Relaxed structures: Ca4Al6O13

One point defect at a time was put into Ca4Al6O13: O vacancy (4-fold site); Ca vacancy; Al interstitial. The perfect cell has 46 atoms. Its lattice was held, and the atoms relaxed.

Ca4Al6O13 (I-43m), relaxed in PBE (GPAW):
{"group": "I-43m", "cell": {"a": 8.893}, "sites": [["Al", "12d", 0, 0.25, 0.5], ["Ca", "8c", 0.1535, 0.1535, 0.8465], ["O", "2a", 0, 0, 0], ["O", "24g", 0.0914, 0.3607, 0.3607]]}

A neutral O vacancy (4-fold site) in Ca4Al6O13 (I-43m), 46-atom cell, relaxed in PBE (GPAW):
{"group": "P-43m", "cell": {"a": 8.893}, "sites": [["Al", "12h", 0, 0.2509, 0.5], ["Ca", "4e", 0.1621, 0.1621, 0.8379], ["Ca", "4e", 0.3459, 0.3459, 0.3459], ["O", "1b", 0.5, 0.5, 0.5], ["O", "12i", 0.0909, 0.3607, 0.3607], ["O", "12i", 0.1415, 0.1415, 0.5886]]}

A neutral Ca vacancy in Ca4Al6O13 (I-43m), 46-atom cell, spin-polarized, relaxed in PBE (GPAW):
{"group": "R3m", "cell": {"a": 12.576, "c": 15.403}, "sites": [["Al", "18c", 0.003, 0.2517, 0.7509], ["Al", "18c", 0.0842, 0.4171, 0.9175], ["Ca", "3a", 0, 0, 0.1541], ["Ca", "9b", 0.2038, 0.1019, 0.9479], ["Ca", "9b", 0.2114, 0.1057, 0.4488], ["O", "3a", 0, 0, 0], ["O", "3a", 0, 0, 0.4619], ["O", "9b", 0.0229, 0.5114, 0.3805], ["O", "9b", 0.0349, 0.5175, 0.8772], ["O", "9b", 0.1783, 0.0892, 0.2312], ["O", "9b", 0.1886, 0.0943, 0.7297], ["O", "18c", 0.0598, 0.3915, 0.5314], ["O", "18c", 0.0599, 0.3897, 0.031]]}
